Cubic MnCoAgSn from first principles

The starting structure is that of Ni2MnSn (Fm-3m), with Ni replaced by equal parts of Co and Ag in one ordered arrangement.

The geometry is from LDA (VASP, 500 eV cutoff) under symmetry constraints. Single-point runs followed with PBEsol (Quantum ESPRESSO). Values from the machine-learned potential SevenNet-l3i5 and SCAN (VASP) follow a separate relaxation.

Computing times, on virtual CPUs of a shared server
Method | k-points | One run
LDA (VASP) | 10×10×10 | not given
PBEsol (Quantum ESPRESSO) | 10×10×10 | 7.1 min on 2 CPUs
SCAN (VASP) | 10×10×10 | not given
SevenNet-l3i5 | n/a | under 1 s on 1 CPU
One run is the wall time to compute the 4-atom cell from scratch, at fixed geometry with those k-points, plus any analysis of its bands, orbitals and charges, which differs between methods.

A machine-learned potential finds that this structure, once disturbed, distorts and gains at least 16 meV per atom. The density of states is a broadened average over interpolated bands, and can be 20% or more from the value at the Fermi level itself. The formation energy's elemental references include antiferromagnetic fcc Mn. The Fermi velocity is from interpolated bands, which at times puts it 10 to 20% too low. Bulk MnCoAgSn was computed with parallel spins. At its relaxed geometry under LDA, one antiparallel start ends within 15 meV per magnetic atom, so the true order is left open.

The crystal is cubic (F-43m). Its primitive cell in POSCAR format:
MnCoAgSn
1.0
0 3.7626 -2.1723
0 3.7626 2.1723
3.5474 2.5084 0
Mn Co Ag Sn
1 1 1 1
Direct
0 0 0
0.75 0.75 0.75
0.25 0.25 0.25
0.5 0.5 0.5

At 0 K, LDA finds almost no stiffness against one strain. In LDA it is unstable against its elements.

Property | LDA | SevenNet-l3i5 | SCAN | PBEsol
Formation energy (eV/atom) | 0.271 | 0.143 | n/a | n/a
Spin moment per atom (μB) | 0.97 | n/a | 1.48 | 1.06
Volume per atom (Å³) | 14.50 | 16.08 | n/a | n/a
Density of states at E_F (states/eV per atom) | 0.81 | n/a | 0.36 | 0.79
Highest phonon at Γ (cm⁻¹) | 198 | 162 | n/a | n/a
Mean Fermi velocity (10⁵ m/s) | 3.5 | n/a | 6.5 | 3.8

It has no band gap in LDA, and the states at the Fermi level are mainly Co d and Mn d.